Relaxed structures: TbPtAs

The As and Tb atoms of TbPtAs were arranged in different patterns on the sites that they share. All patterns used one cell of 12 atoms with 8 of these sites, and the atoms and the lattice relaxed.

TbPtAs (P42/mmc), spin-polarized, relaxed in PBEsol (VASP):
{"group": "P4_2/mmc", "cell": {"a": 4.289, "c": 7.174}, "sites": [["As", "2e", 0, 0, 0.25], ["Pt", "2d", 0, 0.5, 0.5], ["Tb", "2f", 0.5, 0.5, 0.25]]}
